Relaxed structures: PbSn2Se3

Biaxial strain was applied to PbSn2Se3 in the (001) plane. Positive strain is tensile. Indices refer to the conventional cell of the ordered crystal (Immm). On the cubic axes of the simpler crystal in which Sn and Pb aren't told apart, (001) is of the type {110}. The atoms and the rest of the lattice relaxed, so that the only stress is the imposed one.

PbSn2Se3 (Immm), relaxed in optPBE-vdW (VASP):
{"group": "Immm", "cell": {"a": 4.346, "b": 6.152, "c": 13.047}, "sites": [["Pb", "2a", 0, 0, 0], ["Se", "2d", 0, 0.5, 0], ["Se", "4j", 0, 0.5, 0.3289], ["Sn", "4i", 0, 0, 0.3341]]}

PbSn2Se3 (Immm), relaxed in HSE06 (our DFT code):
{"group": "Immm", "cell": {"a": 4.288, "b": 6.069, "c": 12.88}, "sites": [["Pb", "2a", 0, 0, 0], ["Se", "2d", 0, 0.5, 0], ["Se", "4j", 0, 0.5, 0.3285], ["Sn", "4i", 0, 0, 0.334]]}

PbSn2Se3 (Immm), relaxed in r2SCANh (our DFT code):
{"group": "Immm", "cell": {"a": 4.304, "b": 6.086, "c": 12.907}, "sites": [["Pb", "2a", 0, 0, 0], ["Se", "2d", 0, 0.5, 0], ["Se", "4j", 0, 0.5, 0.329], ["Sn", "4i", 0, 0, 0.3336]]}

PbSn2Se3 (Immm), +0.75% biaxial strain in the (001) plane, relaxed in r2SCAN (our DFT code):
{"group": "Immm", "cell": {"a": 4.321, "b": 6.118, "c": 12.815}, "sites": [["Pb", "2a", 0, 0, 0], ["Se", "2d", 0, 0.5, 0], ["Se", "4j", 0, 0.5, 0.3284], ["Sn", "4i", 0, 0, 0.3341]]}

PbSn2Se3 (Immm), +0.75% biaxial strain in the (001) plane, relaxed in PBEsol (our DFT code):
{"group": "Immm", "cell": {"a": 4.27, "b": 6.046, "c": 12.662}, "sites": [["Pb", "2a", 0, 0, 0], ["Se", "2d", 0, 0.5, 0], ["Se", "4j", 0, 0.5, 0.3283], ["Sn", "4i", 0, 0, 0.3344]]}

PbSn2Se3 (Immm), +0.75% biaxial strain in the (001) plane, relaxed in optPBE-vdW (VASP):
{"group": "Immm", "cell": {"a": 4.378, "b": 6.198, "c": 12.977}, "sites": [["Pb", "2a", 0, 0, 0], ["Se", "2d", 0, 0.5, 0], ["Se", "4j", 0, 0.5, 0.329], ["Sn", "4i", 0, 0, 0.334]]}

PbSn2Se3 (Immm), +0.75% biaxial strain in the (001) plane, relaxed in HSE06 (our DFT code):
{"group": "Immm", "cell": {"a": 4.321, "b": 6.115, "c": 12.805}, "sites": [["Pb", "2a", 0, 0, 0], ["Se", "2d", 0, 0.5, 0], ["Se", "4j", 0, 0.5, 0.3288], ["Sn", "4i", 0, 0, 0.3338]]}

PbSn2Se3 (Immm), +0.75% biaxial strain in the (001) plane, relaxed in r2SCANh (our DFT code):
{"group": "Immm", "cell": {"a": 4.335, "b": 6.132, "c": 12.852}, "sites": [["Pb", "2a", 0, 0, 0], ["Se", "2d", 0, 0.5, 0], ["Se", "4j", 0, 0.5, 0.3289], ["Sn", "4i", 0, 0, 0.3338]]}

PbSn2Se3 (Immm), +1.5% biaxial strain in the (001) plane, relaxed in r2SCAN (our DFT code):
{"group": "Immm", "cell": {"a": 4.354, "b": 6.164, "c": 12.747}, "sites": [["Pb", "2a", 0, 0, 0], ["Se", "2d", 0, 0.5, 0], ["Se", "4j", 0, 0.5, 0.3285], ["Sn", "4i", 0, 0, 0.334]]}

PbSn2Se3 (Immm), +1.5% biaxial strain in the (001) plane, relaxed in PBEsol (our DFT code):
{"group": "Immm", "cell": {"a": 4.301, "b": 6.091, "c": 12.594}, "sites": [["Pb", "2a", 0, 0, 0], ["Se", "2d", 0, 0.5, 0], ["Se", "4j", 0, 0.5, 0.3284], ["Sn", "4i", 0, 0, 0.3344]]}

PbSn2Se3 (Immm), +1.5% biaxial strain in the (001) plane, relaxed in optPBE-vdW (VASP):
{"group": "Immm", "cell": {"a": 4.411, "b": 6.244, "c": 12.91}, "sites": [["Pb", "2a", 0, 0, 0], ["Se", "2d", 0, 0.5, 0], ["Se", "4j", 0, 0.5, 0.3291], ["Sn", "4i", 0, 0, 0.334]]}

PbSn2Se3 (Immm), +1.5% biaxial strain in the (001) plane, relaxed in HSE06 (our DFT code):
{"group": "Immm", "cell": {"a": 4.353, "b": 6.16, "c": 12.744}, "sites": [["Pb", "2a", 0, 0, 0], ["Se", "2d", 0, 0.5, 0], ["Se", "4j", 0, 0.5, 0.3287], ["Sn", "4i", 0, 0, 0.334]]}

PbSn2Se3 (Immm), +1.5% biaxial strain in the (001) plane, relaxed in r2SCANh (our DFT code):
{"group": "Immm", "cell": {"a": 4.368, "b": 6.177, "c": 12.79}, "sites": [["Pb", "2a", 0, 0, 0], ["Se", "2d", 0, 0.5, 0], ["Se", "4j", 0, 0.5, 0.329], ["Sn", "4i", 0, 0, 0.3339]]}

PbSn2Se3 (Immm), +2.25% biaxial strain in the (001) plane, relaxed in r2SCAN (our DFT code):
{"group": "Immm", "cell": {"a": 4.386, "b": 6.209, "c": 12.682}, "sites": [["Pb", "2a", 0, 0, 0], ["Se", "2d", 0, 0.5, 0], ["Se", "4j", 0, 0.5, 0.3286], ["Sn", "4i", 0, 0, 0.3341]]}

PbSn2Se3 (Immm), +2.25% biaxial strain in the (001) plane, relaxed in PBEsol (our DFT code):
{"group": "Immm", "cell": {"a": 4.333, "b": 6.136, "c": 12.527}, "sites": [["Pb", "2a", 0, 0, 0], ["Se", "2d", 0, 0.5, 0], ["Se", "4j", 0, 0.5, 0.3285], ["Sn", "4i", 0, 0, 0.3344]]}

PbSn2Se3 (Immm), +2.25% biaxial strain in the (001) plane, relaxed in optPBE-vdW (VASP):
{"group": "Immm", "cell": {"a": 4.444, "b": 6.29, "c": 12.845}, "sites": [["Pb", "2a", 0, 0, 0], ["Se", "2d", 0, 0.5, 0], ["Se", "4j", 0, 0.5, 0.3292], ["Sn", "4i", 0, 0, 0.334]]}

PbSn2Se3 (Immm), +2.25% biaxial strain in the (001) plane, relaxed in r2SCAN+rVV10 (our DFT code):
{"group": "Immm", "cell": {"a": 4.36, "b": 6.173, "c": 12.605}, "sites": [["Pb", "2a", 0, 0, 0], ["Se", "2d", 0, 0.5, 0], ["Se", "4j", 0, 0.5, 0.3286], ["Sn", "4i", 0, 0, 0.3342]]}

PbSn2Se3 (Immm), +2.25% biaxial strain in the (001) plane, relaxed in HSE06 (our DFT code):
{"group": "Immm", "cell": {"a": 4.385, "b": 6.206, "c": 12.68}, "sites": [["Pb", "2a", 0, 0, 0], ["Se", "2d", 0, 0.5, 0], ["Se", "4j", 0, 0.5, 0.3288], ["Sn", "4i", 0, 0, 0.334]]}

PbSn2Se3 (Immm), +2.25% biaxial strain in the (001) plane, other dimensions held, relaxed in r2SCAN (our DFT code):
{"group": "Immm", "cell": {"a": 4.386, "b": 6.209, "c": 12.884}, "sites": [["Pb", "2a", 0, 0, 0], ["Se", "2d", 0, 0.5, 0], ["Se", "4j", 0, 0.5, 0.3286], ["Sn", "4i", 0, 0, 0.3339]]}

PbSn2Se3 (Immm), +2.25% biaxial strain in the (001) plane, other dimensions held, relaxed in PBEsol (our DFT code):
{"group": "Immm", "cell": {"a": 4.333, "b": 6.136, "c": 12.731}, "sites": [["Pb", "2a", 0, 0, 0], ["Se", "2d", 0, 0.5, 0], ["Se", "4j", 0, 0.5, 0.3285], ["Sn", "4i", 0, 0, 0.3342]]}

PbSn2Se3 (Immm), +2.25% biaxial strain in the (001) plane, other dimensions held, relaxed in optPBE-vdW (VASP):
{"group": "Immm", "cell": {"a": 4.444, "b": 6.29, "c": 13.048}, "sites": [["Pb", "2a", 0, 0, 0], ["Se", "2d", 0, 0.5, 0], ["Se", "4j", 0, 0.5, 0.3292], ["Sn", "4i", 0, 0, 0.3339]]}

PbSn2Se3 (Immm), +2.25% biaxial strain in the (001) plane, other dimensions held, relaxed in HSE06 (our DFT code):
{"group": "Immm", "cell": {"a": 4.385, "b": 6.206, "c": 12.878}, "sites": [["Pb", "2a", 0, 0, 0], ["Se", "2d", 0, 0.5, 0], ["Se", "4j", 0, 0.5, 0.3291], ["Sn", "4i", 0, 0, 0.3338]]}

PbSn2Se3 (Immm), +2.25% biaxial strain in the (001) plane, other dimensions held, relaxed in r2SCANh (our DFT code):
{"group": "Immm", "cell": {"a": 4.4, "b": 6.223, "c": 12.91}, "sites": [["Pb", "2a", 0, 0, 0], ["Se", "2d", 0, 0.5, 0], ["Se", "4j", 0, 0.5, 0.3291], ["Sn", "4i", 0, 0, 0.3337]]}
